Relaxed structures: Ag3GeS4

In Ag3GeS4, one S atom in 16 was replaced by P, Cl or Se. All runs used one cell of 32 atoms, in which the atoms and the lattice relaxed.

Ag3GeS4 (I-42m), relaxed in HSE06:
{"group": "I-42m", "cell": {"a": 5.679, "c": 11.22}, "sites": [["Ag", "2a", 0, 0, 0], ["Ag", "4d", 0, 0.5, 0.25], ["Ge", "2b", 0, 0, 0.5], ["S", "8i", 0.2263, 0.2263, 0.6148]]}

P substituting for S in Ag3GeS4 (I-42m), 1 in 16, relaxed in r2SCAN:
32
Lattice="5.6747 -5.6747 -0.0217 -5.6178 -5.6178 0 5.6681 -0.0502 -11.2121" pbc="T T T"
Ge 2.891 -2.891 -11.168
S 4.149 -7.224 -9.938
S 1.59 -4.174 -9.876
S 7.224 -4.149 -9.938
S 4.174 -1.59 -9.876
Ag 5.673 -8.547 -8.457
Ag 8.547 -5.673 -8.457
Ag 2.846 -5.738 -8.355
Ag 5.738 -2.846 -8.355
S 6.942 -6.942 -6.974
S 4.469 -10.087 -6.896
P 1.423 -7.041 -6.927
S 4.34 -4.34 -6.922
Ag 2.884 -8.501 -5.683
Ge 5.669 -5.669 -5.685
Ge 0.082 -5.7 -5.578
Ag 2.779 -2.779 -5.572
S 1.324 -9.985 -4.377
S 4.367 -6.941 -4.377
S -1.242 -6.936 -4.28
S 1.318 -4.376 -4.28
Ag 0.064 -8.471 -2.79
Ag 2.854 -5.682 -2.79
Ag -2.808 -5.602 -2.839
Ag -0.016 -2.81 -2.839
S 1.603 -7.221 -1.252
S -1.515 -4.103 -1.29
S 4.12 -4.12 -1.304
S 1.532 -1.532 -1.337
Ag 0.039 -5.656 -0.021
Ag 5.666 -5.666 -0.046
Ge 2.819 -2.819 -0.045

P substituting for S in Ag3GeS4 (I-42m), 1 in 16, relaxed in PBEsol:
32
Lattice="5.5955 -5.5955 -0.0204 -5.5449 -5.5449 0 5.5906 -0.0457 -11.1262" pbc="T T T"
Ge 2.838 -2.838 -11.091
S 4.121 -7.109 -9.842
S 1.538 -4.13 -9.786
S 7.109 -4.121 -9.842
S 4.13 -1.538 -9.786
Ag 5.602 -8.423 -8.378
Ag 8.423 -5.602 -8.378
Ag 2.824 -5.643 -8.311
Ag 5.643 -2.824 -8.311
S 4.376 -9.921 -6.865
P 1.427 -6.972 -6.908
S 6.875 -6.875 -6.922
S 4.259 -4.259 -6.873
Ag 2.849 -8.394 -5.617
Ge 0.087 -5.632 -5.559
Ge 5.592 -5.592 -5.623
Ag 2.752 -2.752 -5.529
S 1.321 -9.829 -4.304
S 4.284 -6.866 -4.304
S -1.255 -6.854 -4.238
S 1.309 -4.289 -4.238
Ag 0.045 -8.348 -2.778
Ag 2.803 -5.59 -2.778
Ag -2.77 -5.531 -2.811
Ag -0.014 -2.775 -2.811
S 1.545 -7.09 -1.277
S -1.48 -4.065 -1.304
S 4.09 -4.09 -1.314
S 1.488 -1.488 -1.342
Ag 0.028 -5.573 -0.021
Ag 5.591 -5.591 -0.036
Ge 2.784 -2.784 -0.043

P substituting for S in Ag3GeS4 (I-42m), 1 in 16, relaxed in HSE06:
32
Lattice="5.7077 -5.7077 -0.0362 -5.6268 -5.6268 0 5.7035 -0.0767 -11.2578" pbc="T T T"
Ag 5.757 -5.757 -11.254
Ge 2.946 -2.946 -11.174
S 4.169 -7.292 -10
S 7.292 -4.169 -10
S 1.629 -4.222 -9.895
S 4.222 -1.629 -9.895
Ag 5.731 -8.599 -8.521
Ag 8.599 -5.731 -8.521
Ag 2.897 -5.805 -8.397
Ag 5.805 -2.897 -8.397
S 6.97 -6.97 -7.024
S 4.373 -4.373 -6.969
S 4.536 -10.163 -6.946
P 1.438 -7.065 -6.936
Ag 2.929 -8.555 -5.738
Ge 5.704 -5.704 -5.747
Ge 0.081 -5.708 -5.566
Ag 2.786 -2.786 -5.606
S 1.339 -10.007 -4.45
S 4.38 -6.966 -4.45
S -1.218 -6.967 -4.299
S 1.34 -4.409 -4.299
Ag -2.804 -5.599 -2.869
Ag -0.028 -2.822 -2.869
Ag 0.106 -8.489 -2.786
Ag 2.862 -5.733 -2.786
S 1.54 -1.54 -1.365
S -1.51 -4.117 -1.264
S 4.137 -4.137 -1.323
S 1.645 -7.272 -1.2
Ag 5.696 -5.696 -0.064
Ge 2.829 -2.829 -0.095

Cl substituting for S in Ag3GeS4 (I-42m), 1 in 16, relaxed in r2SCAN:
32
Lattice="5.7259 -5.7259 -0.0322 -5.6527 -5.6527 0 5.7216 -0.0689 -11.2581" pbc="T T T"
S 4.272 -7.356 -9.995
S 7.356 -4.272 -9.995
S 1.606 -4.18 -9.985
S 4.18 -1.606 -9.985
Ag 3.241 -5.549 -8.702
Ag 5.549 -3.241 -8.702
Ag 5.859 -8.592 -8.476
Ag 8.592 -5.859 -8.476
S 4.509 -10.162 -7.032
S 6.987 -6.987 -6.937
Cl 1.262 -6.914 -6.865
S 4.383 -4.383 -6.856
Ge 5.703 -5.703 -5.626
Ge -0.037 -5.616 -5.554
Ag 2.797 -2.797 -5.628
Ag 3.173 -8.826 -5.403
S 1.331 -10.078 -4.319
S -1.263 -6.966 -4.315
S 4.426 -6.983 -4.319
S 1.313 -4.389 -4.315
Ag 0.042 -8.522 -2.818
Ag -2.826 -5.662 -2.802
Ag 2.87 -5.694 -2.818
Ag 0.009 -2.826 -2.802
S 1.602 -7.255 -1.336
S 4.16 -4.16 -1.324
S -1.534 -4.119 -1.293
S 1.568 -1.568 -1.281
Ge 2.891 -8.544 -0.06
Ag 5.725 -5.725 -0.06
Ag 0.036 -5.689 -0.05
Ge 2.872 -2.872 -0.029

Cl substituting for S in Ag3GeS4 (I-42m), 1 in 16, relaxed in PBEsol:
32
Lattice="5.641 -5.641 -0.0284 -5.5749 -5.5749 0 5.6362 -0.0614 -11.1859" pbc="T T T"
S 4.227 -7.227 -9.912
S 7.227 -4.227 -9.912
S 1.552 -4.133 -9.904
S 4.133 -1.552 -9.904
Ag 3.198 -5.445 -8.659
Ag 5.445 -3.198 -8.659
Ag 5.755 -8.469 -8.415
Ag 8.469 -5.755 -8.415
S 4.415 -9.99 -6.998
S 6.92 -6.92 -6.915
Cl 1.257 -6.832 -6.826
S 4.296 -4.296 -6.829
Ge 5.626 -5.626 -5.597
Ag 2.761 -2.761 -5.575
Ge -0.039 -5.536 -5.508
Ag 3.122 -8.697 -5.375
S 1.328 -9.914 -4.271
S -1.276 -6.89 -4.254
S 4.339 -6.902 -4.271
S 1.315 -4.299 -4.254
Ag 0.037 -8.402 -2.8
Ag -2.789 -5.577 -2.784
Ag 2.827 -5.612 -2.8
Ag 0.002 -2.785 -2.784
S 1.543 -7.118 -1.345
S -1.491 -4.084 -1.305
S 4.125 -4.125 -1.335
S 1.517 -1.517 -1.3
Ge 2.841 -8.416 -0.06
Ag 0.028 -5.603 -0.036
Ag 5.642 -5.642 -0.047
Ge 2.828 -2.828 -0.036

Cl substituting for S in Ag3GeS4 (I-42m), 1 in 16, relaxed in HSE06:
32
Lattice="5.7577 -5.7577 -0.0334 -5.673 -5.673 0 5.7489 -0.0759 -11.3153" pbc="T T T"
S 4.296 -7.398 -10.057
S 7.398 -4.296 -10.057
S 1.622 -4.181 -10.048
S 4.181 -1.622 -10.048
Ag 3.249 -5.577 -8.766
Ag 5.577 -3.249 -8.766
Ag 5.881 -8.634 -8.512
Ag 8.634 -5.881 -8.512
S 4.545 -10.218 -7.049
S 7.035 -7.035 -6.961
Cl 1.25 -6.923 -6.863
S 4.435 -4.435 -6.91
Ge 5.745 -5.745 -5.663
Ag 2.837 -2.837 -5.666
Ge -0.037 -5.636 -5.567
Ag 3.203 -8.876 -5.422
S 1.342 -10.14 -4.351
S 4.467 -7.015 -4.351
S -1.265 -6.987 -4.337
S 1.314 -4.408 -4.337
Ag 0.047 -8.572 -2.843
Ag -2.841 -5.687 -2.805
Ag 2.899 -5.72 -2.843
Ag 0.014 -2.832 -2.805
S 1.627 -7.3 -1.358
S 4.174 -4.174 -1.319
S -1.545 -4.128 -1.292
S 1.582 -1.582 -1.263
Ge 2.909 -8.582 -0.072
Ag 0.051 -5.724 -0.065
Ag 5.753 -5.753 -0.046
Ge 2.89 -2.89 -0.024

Se substituting for S in Ag3GeS4 (I-42m), 1 in 16, relaxed in r2SCAN:
32
Lattice="5.683 -5.683 -0.0005 -5.659 -5.659 0 5.6715 -0.0125 -11.2233" pbc="T T T"
S 4.161 -7.239 -9.944
S 7.239 -4.161 -9.944
S 1.546 -4.115 -9.938
S 4.115 -1.546 -9.938
Ag 2.954 -5.59 -8.491
Ag 5.59 -2.954 -8.491
Ag 5.68 -8.53 -8.415
Ag 8.53 -5.68 -8.415
Se 1.36 -7.019 -6.978
S 4.409 -10.068 -6.896
S 6.964 -6.964 -6.918
S 4.373 -4.373 -6.853
Ge -0.001 -5.658 -5.582
Ge 5.69 -5.69 -5.606
Ag 2.807 -2.807 -5.583
Ag 2.907 -8.566 -5.523
S 1.306 -10.068 -4.293
S -1.281 -6.953 -4.296
S 4.409 -6.965 -4.293
S 1.294 -4.378 -4.296
Ag 0.012 -8.512 -2.809
Ag -2.823 -5.67 -2.789
Ag 2.853 -5.671 -2.809
Ag 0.011 -2.836 -2.789
S 1.551 -7.21 -1.312
S -1.555 -4.104 -1.295
S 4.129 -4.129 -1.299
S 1.545 -1.545 -1.282
Ge 2.834 -8.493 -0.015
Ag 0.003 -5.662 -0.028
Ag 5.676 -5.676 -0.006
Ge 2.841 -2.841 -0.008

Se substituting for S in Ag3GeS4 (I-42m), 1 in 16, relaxed in PBEsol:
32
Lattice="5.6023 -5.6023 -0.0011 -5.577 -5.577 0 5.5907 -0.0138 -11.1494" pbc="T T T"
S 4.132 -7.117 -9.859
S 1.502 -4.08 -9.851
S 7.117 -4.132 -9.859
S 4.08 -1.502 -9.851
Ag 5.605 -8.409 -8.357
Ag 8.409 -5.605 -8.357
Ag 2.92 -5.509 -8.442
Ag 5.509 -2.92 -8.442
Se 1.363 -6.94 -6.958
S 4.326 -9.903 -6.875
S 6.89 -6.89 -6.89
S 4.286 -4.286 -6.826
Ge 5.609 -5.609 -5.566
Ag 2.869 -8.446 -5.498
Ge 0.001 -5.578 -5.545
Ag 2.769 -2.769 -5.546
S 1.313 -9.897 -4.243
S -1.289 -6.874 -4.245
S 4.32 -6.89 -4.243
S 1.297 -4.288 -4.245
Ag 0.011 -8.386 -2.793
Ag -2.785 -5.586 -2.769
Ag 2.809 -5.587 -2.793
Ag 0.009 -2.792 -2.769
S 1.506 -7.083 -1.325
S -1.508 -4.069 -1.305
S 4.095 -4.095 -1.312
S 1.498 -1.498 -1.291
Ge 2.794 -8.371 -0.016
Ag 0.002 -5.579 -0.027
Ag 5.594 -5.594 -0.004
Ge 2.802 -2.802 -0.009

Se substituting for S in Ag3GeS4 (I-42m), 1 in 16, relaxed in HSE06:
32
Lattice="5.7101 -5.7101 -0.0017 -5.6774 -5.6774 0 5.6955 -0.018 -11.2622" pbc="T T T"
S 4.167 -7.277 -9.99
S 7.277 -4.167 -9.99
S 1.566 -4.132 -9.972
S 4.132 -1.566 -9.972
Ag 5.702 -8.571 -8.454
Ag 8.571 -5.702 -8.454
Ag 2.959 -5.63 -8.508
Ag 5.63 -2.959 -8.508
Se 1.369 -7.046 -6.974
S 6.988 -6.988 -6.95
S 4.45 -10.127 -6.912
S 4.398 -4.398 -6.884
Ge -0.002 -5.676 -5.579
Ge 5.718 -5.718 -5.646
Ag 2.814 -2.814 -5.606
Ag 2.933 -8.61 -5.549
S 1.31 -10.114 -4.331
S -1.274 -6.978 -4.309
S 4.436 -6.987 -4.331
S 1.3 -4.404 -4.309
Ag 0.027 -8.553 -2.816
Ag -2.833 -5.681 -2.804
Ag 2.875 -5.704 -2.816
Ag 0.004 -2.845 -2.804
S 1.573 -7.251 -1.296
S -1.565 -4.113 -1.286
S 4.141 -4.141 -1.298
S 1.555 -1.555 -1.29
Ge 2.857 -8.534 -0.006
Ag 0.011 -5.688 -0.024
Ag 5.705 -5.705 -0.007
Ge 2.85 -2.85 -0.021
